Relaxed structures: BaRu2As2

One point defect at a time was put into BaRu2As2: Ru vacancy; Ba vacancy; Ba interstitial. The perfect cell has 25 atoms. Its lattice was held, and the atoms relaxed.

A neutral Ru vacancy in BaRu2As2 (I4/mmm), 25-atom cell, relaxed in PBE (VASP):
{"group": "I-4", "cell": {"a": 9.381, "c": 12.332}, "sites": [["As", "4f", 0, 0.5, 0.1013], ["As", "8g", 0.0961, 0.8095, 0.5913], ["As", "8g", 0.0976, 0.8009, 0.8973], ["Ba", "2d", 0, 0.5, 0.75], ["Ba", "8g", 0.1017, 0.8006, 0.2519], ["Ru", "2a", 0, 0, 0], ["Ru", "8g", 0.1008, 0.3037, 0.5007], ["Ru", "8g", 0.1049, 0.3004, 0.9979]]}

A neutral Ba vacancy in BaRu2As2 (I4/mmm), 25-atom cell, relaxed in PBE (VASP):
{"group": "I4/m", "cell": {"a": 9.381, "c": 12.332}, "sites": [["As", "4e", 0, 0, 0.3526], ["As", "16i", 0.099, 0.2981, 0.15], ["Ba", "8h", 0.114, 0.3061, 0.5], ["Ru", "4d", 0, 0.5, 0.25], ["Ru", "16i", 0.1, 0.8, 0.2525]]}

A neutral Ba interstitial in BaRu2As2 (I4/mmm), 25-atom cell, relaxed in PBE (VASP):
{"group": "C2/m", "cell": {"a": 13.267, "b": 12.332, "c": 9.381, "beta": 135.0}, "sites": [["As", "4g", 0, 0.1502, 0], ["As", "8j", 0.1031, 0.348, 0.8187], ["As", "8j", 0.1979, 0.1542, 0.6033], ["Ba", "2b", 0, 0.5, 0], ["Ba", "2d", 0, 0.5, 0.5], ["Ba", "4i", 0.1192, 0, 0.8071], ["Ba", "4i", 0.2159, 0, 0.3629], ["Ru", "4h", 0, 0.2549, 0.5], ["Ru", "8j", 0.1006, 0.2506, 0.3005], ["Ru", "8j", 0.2029, 0.2424, 0.1049]]}
